Monoclinic Ni4BiB3O10 from first principles

The starting structure is that of Cd4BiB3O10 (Cm), with Cd replaced by Ni.

VASP relaxed the atoms and the lattice in PBE+U, with PBE PAW potentials (B, O, Ni_pv, Bi), a 520 eV cutoff, Gaussian smearing of 0.05 eV, U = 6.2 eV on Ni d and 4×4×7 k-points along the computed cell's own vectors. r2SCAN was run once at that geometry, with no U, from the same starting spins. The spins are collinear and spin–orbit coupling is left out, so no moment has an orbital part. An atom's moment is the part within a sphere round it, so the atoms' moments needn't add up to the cell's. In a test, such moments on V to Ni lay typically 0.2 to 0.4 μB from measured ordered moments. In a test, a search of spin orders like the one below ended with antiparallel spins for three in four known antiferromagnets, and with parallel ones for seven in eight ferromagnets.

Computing times, on virtual CPUs of a shared Intel Xeon server
Method | k-points | Work | Runs | Total CPU time
PBE+U (VASP) | 4×4×7 | 1 cell of 18 atoms, relaxed | 6 | 3 h
r2SCAN (VASP) | 4×4×7 | 1 cell of 18 atoms, fixed geometry | 1 | 64 min
A total includes any relaxation, mostly from another method's geometry, and further runs for band edges, spin states, other properties or references, whose cells and meshes can differ.

A machine-learned potential finds that the relaxed structure, once disturbed, distorts and gains about 7 meV per atom or more. The PBE+U formation energy is against the pure elements, each relaxed by the same method but with no U on Ni. It includes the fitted corrections of Wang et al. (2021) that the Materials Project uses: −0.687 eV for each O and −2.541 eV for each Ni. In a test on known compounds, such values lay typically 0.05 eV per atom from measured enthalpies, and over 0.18 in one case of ten. It doesn't show whether the crystal is stable against other compounds.

The crystal is monoclinic (Cm). Its 18-atom cell in JSON:
{"lattice_angstrom": [[3.8313, -7.8281, -0.0138], [3.8313, 7.8281, -0.0138], [-0.6123, 0.0, 3.1711]], "species": ["B", "B", "B", "O", "O", "O", "O", "O", "O", "O", "O", "O", "O", "Ni", "Ni", "Ni", "Ni", "Bi"], "fractional": [[0.4054, 0.7993, 0.4115], [0.7993, 0.4054, 0.4115], [0.1827, 0.1827, 0.798], [0.5966, 0.2877, 0.3945], [0.2877, 0.5966, 0.3945], [0.327, 0.8857, 0.2509], [0.8857, 0.327, 0.2509], [0.9156, 0.6045, 0.5843], [0.6045, 0.9156, 0.5843], [0.1723, 0.016, 0.7489], [0.016, 0.1723, 0.7489], [0.363, 0.363, 0.8981], [0.8023, 0.8023, 0.1079], [0.0437, 0.8134, 0.1717], [0.8134, 0.0437, 0.1717], [0.4466, 0.0938, 0.8271], [0.0938, 0.4466, 0.8271], [0.5932, 0.5932, 0.5116]]}

Spin moments in μB, in the same order of atoms:
PBE+U: 0.00 0.00 0.00 −0.03 0.03 −0.03 0.03 0.04 −0.04 0.01 −0.01 0.00 0.00 1.80 −1.80 −1.80 1.80 0.00
r2SCAN: 0.00 0.00 0.00 −0.05 0.05 −0.05 0.05 0.06 −0.06 0.01 −0.01 0.00 0.00 1.70 −1.70 −1.68 1.68 0.00

Net spin moment of the 18-atom cell: PBE+U gives 0.00 μB, r2SCAN gives 0.00 μB
Formation energy: PBE+U gives −1.934 eV/atom
Volume: PBE+U gives 10.56 Å³ per atom

In PBE+U the state given has antiparallel spins that cancel, and a gap at the computed k-points. Its spins started with sizes of 3 μB on Ni. The crystal was first relaxed from a start with parallel spins, and two other patterns of signs were then tried at that geometry. The lower lay 4 meV per atom of Ni below the first state, so it was relaxed in its turn and is the one given. The first had parallel spins, with a net moment of 8.00 μB for this cell. So small a difference leaves the true order open. The relaxation kept the symmetry of the atoms and their starting spins. Any distortions of under 0.02 Å were then averaged out.